Relaxed structures: MgCdS2

In MgCdS2, every Cd atom was replaced by Zn or Hg. Each began in the structure of MgCdS2, and the atoms and the lattice relaxed within its symmetry.

MgCdS2 (Pmmn), relaxed in r2SCAN (VASP):
{"group": "Pmmn", "origin": 2, "cell": {"a": 3.771, "b": 5.33, "c": 7.571}, "sites": [["Cd", "2a", 0.25, 0.25, 0.3725], ["Mg", "2a", 0.25, 0.25, 0.8788], ["S", "2b", 0.25, 0.75, 0.3638], ["S", "2b", 0.25, 0.75, 0.8859]]}

MgCdS2 (Pmmn), relaxed in PBEsol (VASP):
{"group": "Pmmn", "origin": 2, "cell": {"a": 3.752, "b": 5.293, "c": 7.511}, "sites": [["Cd", "2a", 0.25, 0.25, 0.3723], ["Mg", "2a", 0.25, 0.25, 0.8775], ["S", "2b", 0.25, 0.75, 0.3659], ["S", "2b", 0.25, 0.75, 0.8847]]}

MgZnS2 (Pmmn), relaxed in r2SCAN (VASP):
{"group": "Pmmn", "origin": 2, "cell": {"a": 3.629, "b": 5.133, "c": 7.247}, "sites": [["Mg", "2a", 0.25, 0.25, 0.8725], ["S", "2b", 0.25, 0.75, 0.3817], ["S", "2b", 0.25, 0.75, 0.8702], ["Zn", "2a", 0.25, 0.25, 0.3766]]}

MgZnS2 (Pmmn), relaxed in PBEsol (VASP):
{"group": "Pmmn", "origin": 2, "cell": {"a": 3.61, "b": 5.108, "c": 7.207}, "sites": [["Mg", "2a", 0.25, 0.25, 0.8723], ["S", "2b", 0.25, 0.75, 0.3835], ["S", "2b", 0.25, 0.75, 0.8685], ["Zn", "2a", 0.25, 0.25, 0.3772]]}

MgHgS2 (Pmmn), unstable to distortion according to a learned potential, relaxed in PBEsol (VASP):
{"group": "Pmmn", "origin": 2, "cell": {"a": 3.813, "b": 5.25, "c": 7.653}, "sites": [["Hg", "2a", 0.25, 0.25, 0.3702], ["Mg", "2a", 0.25, 0.25, 0.8791], ["S", "2b", 0.25, 0.75, 0.3599], ["S", "2b", 0.25, 0.75, 0.8898]]}

MgHgS2 (Pmmn), held on the lattice of MgCdS2, relaxed in r2SCAN (VASP):
{"group": "Pmmn", "origin": 2, "cell": {"a": 3.771, "b": 5.329, "c": 7.572}, "sites": [["Hg", "2a", 0.25, 0.25, 0.3717], ["Mg", "2a", 0.25, 0.25, 0.8801], ["S", "2b", 0.25, 0.75, 0.3581], ["S", "2b", 0.25, 0.75, 0.8905]]}

MgHgS2 (Pmmn), held on the lattice of MgCdS2, relaxed in PBEsol (VASP):
{"group": "Pmmn", "origin": 2, "cell": {"a": 3.752, "b": 5.293, "c": 7.511}, "sites": [["Hg", "2a", 0.25, 0.25, 0.3707], ["Mg", "2a", 0.25, 0.25, 0.8781], ["S", "2b", 0.25, 0.75, 0.3613], ["S", "2b", 0.25, 0.75, 0.8897]]}
